Relaxed structures: Pt3Cu4

Films of Pt3Cu4 with (11-20) faces were cut to different thicknesses. Each has the bulk's composition, and bare surfaces. Indices refer to the conventional cell of the ordered crystal (R3m). On the cubic axes of the simpler crystal in which Cu and Pt aren't told apart, (11-20) is of the type {110}. The in-plane lattice was held at the bulk's, and all atoms relaxed.

The (11-20) surface of Pt3Cu4 (R3m), 4.0 Å film, relaxed in r2SCAN:
21
Lattice="14.965 -0.0124 0 -0.4816 4.6437 0 0 0 15.6747" pbc="T T F"
Pt 10.718 0.368 6.524
Pt 6.164 3.019 6.525
Pt 3.721 4.233 6.526
Cu 1.916 0.879 6.633
Cu 8.438 1.715 6.587
Cu 12.521 3.701 6.634
Cu 14.697 2.29 6.666
Pt 6.442 0.709 7.837
Cu 12.743 1.376 7.837
Pt 3.925 1.902 7.837
Pt 10.475 2.687 7.837
Cu 1.686 3.217 7.837
Cu 8.203 4.02 7.837
Cu 14.459 4.61 7.837
Cu 1.916 0.879 9.042
Cu 14.697 2.29 9.009
Cu 12.521 3.701 9.041
Cu 8.438 1.715 9.088
Pt 6.164 3.019 9.15
Pt 3.721 4.233 9.149
Pt 10.718 0.368 9.151

The (11-20) surface of Pt3Cu4 (R3m), 4.0 Å film, relaxed in PBEsol:
21
Lattice="14.8869 -0.0127 0 -0.4793 4.6206 0 0 0 15.6747" pbc="T T F"
Pt 10.656 0.36 6.531
Pt 6.121 2.997 6.526
Pt 3.715 4.223 6.528
Cu 1.916 0.885 6.634
Cu 8.388 1.698 6.59
Cu 12.451 3.678 6.636
Cu 14.624 2.282 6.667
Pt 6.398 0.7 7.837
Cu 12.676 1.364 7.837
Pt 3.918 1.902 7.837
Pt 10.415 2.667 7.837
Cu 1.685 3.211 7.837
Cu 8.151 3.991 7.837
Cu 14.385 4.59 7.837
Cu 1.916 0.885 9.04
Cu 14.624 2.282 9.008
Cu 12.451 3.678 9.038
Pt 10.656 0.36 9.143
Cu 8.388 1.698 9.085
Pt 6.121 2.997 9.149
Pt 3.715 4.223 9.147

The (11-20) surface of Pt3Cu4 (R3m), 5.3 Å film, relaxed in r2SCAN:
28
Lattice="14.965 -0.0124 0 -0.4816 4.6437 0 0 0 17.0121" pbc="T T F"
Pt 10.72 0.284 6.507
Pt 6.164 2.989 6.48
Pt 3.713 4.361 6.498
Cu 8.437 1.67 6.58
Cu 1.918 0.978 6.734
Cu 12.511 3.622 6.739
Cu 14.704 2.305 6.788
Cu 8.189 3.965 7.747
Pt 6.45 0.68 7.765
Cu 12.745 1.286 7.775
Pt 3.953 2.038 7.765
Pt 10.451 2.594 7.793
Cu 1.697 3.336 7.778
Cu 14.456 4.621 7.812
Pt 10.692 0.272 9.219
Cu 1.938 1.014 9.234
Cu 14.697 2.3 9.2
Pt 6.209 3.002 9.247
Cu 12.504 3.608 9.237
Pt 3.712 4.359 9.247
Cu 8.43 1.644 9.265
Cu 14.464 4.627 10.224
Cu 12.752 1.3 10.273
Cu 1.677 3.3 10.278
Cu 8.196 3.992 10.432
Pt 6.405 0.668 10.532
Pt 3.954 2.039 10.514
Pt 10.479 2.606 10.505

The (11-20) surface of Pt3Cu4 (R3m), 5.3 Å film, relaxed in PBEsol:
28
Lattice="14.8869 -0.0127 0 -0.4793 4.6206 0 0 0 17.0121" pbc="T T F"
Pt 10.661 0.289 6.522
Pt 6.125 2.978 6.495
Pt 3.703 4.328 6.509
Cu 8.391 1.662 6.598
Cu 1.911 0.968 6.733
Cu 12.447 3.607 6.739
Cu 14.629 2.293 6.786
Pt 6.402 0.68 7.77
Cu 12.68 1.283 7.782
Pt 3.938 2.015 7.771
Pt 10.398 2.589 7.8
Cu 1.69 3.314 7.785
Cu 8.142 3.95 7.759
Cu 14.382 4.598 7.818
Pt 10.638 0.279 9.212
Cu 1.93 1.004 9.227
Cu 14.622 2.288 9.194
Pt 6.162 2.99 9.243
Cu 12.441 3.594 9.23
Pt 3.698 4.325 9.241
Cu 8.382 1.639 9.253
Cu 14.39 4.603 10.226
Cu 12.687 1.297 10.273
Cu 1.671 3.278 10.279
Cu 8.151 3.973 10.414
Pt 6.365 0.668 10.517
Pt 3.943 2.017 10.503
Pt 10.422 2.599 10.49

The (11-20) surface of Pt3Cu4 (R3m), 6.7 Å film, relaxed in r2SCAN:
35
Lattice="14.965 -0.0124 0 -0.4816 4.6437 0 0 0 18.3494" pbc="T T F"
Pt 6.159 2.992 6.536
Pt 3.67 4.29 6.539
Pt 10.77 0.344 6.559
Cu 8.453 1.68 6.609
Cu 1.87 0.929 6.707
Cu 12.555 3.664 6.711
Cu 14.696 2.3 6.773
Cu 8.212 3.994 7.727
Pt 6.436 0.684 7.751
Pt 3.915 1.962 7.754
Pt 10.482 2.653 7.777
Cu 1.649 3.287 7.831
Cu 12.78 1.332 7.851
Cu 14.455 4.622 7.885
Pt 10.706 0.322 9.175
Cu 1.883 1.01 9.175
Cu 8.447 1.642 9.175
Cu 14.694 2.302 9.175
Pt 6.241 3.013 9.175
Cu 12.546 3.626 9.175
Pt 3.667 4.286 9.175
Cu 12.78 1.332 10.498
Cu 1.649 3.287 10.518
Cu 14.455 4.622 10.465
Pt 6.436 0.684 10.599
Pt 3.915 1.962 10.596
Pt 10.482 2.653 10.572
Cu 8.212 3.994 10.622
Cu 1.87 0.929 11.643
Cu 14.696 2.3 11.576
Cu 12.555 3.664 11.638
Cu 8.453 1.68 11.74
Pt 10.77 0.344 11.791
Pt 6.159 2.992 11.813
Pt 3.67 4.29 11.81

The (11-20) surface of Pt3Cu4 (R3m), 6.7 Å film, relaxed in PBEsol:
35
Lattice="14.8869 -0.0127 0 -0.4793 4.6206 0 0 0 18.3494" pbc="T T F"
Pt 6.115 2.978 6.535
Pt 3.672 4.269 6.542
Pt 10.703 0.338 6.569
Cu 8.403 1.669 6.62
Cu 1.874 0.926 6.715
Cu 12.482 3.648 6.72
Cu 14.623 2.29 6.78
Cu 8.16 3.968 7.75
Pt 6.392 0.679 7.759
Pt 3.909 1.954 7.765
Pt 10.423 2.637 7.788
Cu 1.652 3.274 7.84
Cu 12.709 1.325 7.858
Cu 14.382 4.6 7.891
Pt 10.649 0.319 9.175
Cu 1.883 1.002 9.175
Cu 8.396 1.635 9.175
Cu 14.62 2.293 9.175
Pt 6.19 2.994 9.175
Cu 12.475 3.609 9.175
Pt 3.663 4.267 9.175
Cu 12.709 1.325 10.491
Cu 1.652 3.274 10.51
Cu 14.382 4.6 10.458
Pt 6.392 0.679 10.59
Pt 3.909 1.954 10.584
Pt 10.423 2.637 10.562
Cu 8.16 3.968 10.6
Cu 1.874 0.926 11.635
Cu 14.623 2.29 11.569
Cu 12.482 3.648 11.63
Cu 8.403 1.669 11.729
Pt 10.703 0.338 11.78
Pt 6.115 2.978 11.814
Pt 3.672 4.269 11.808
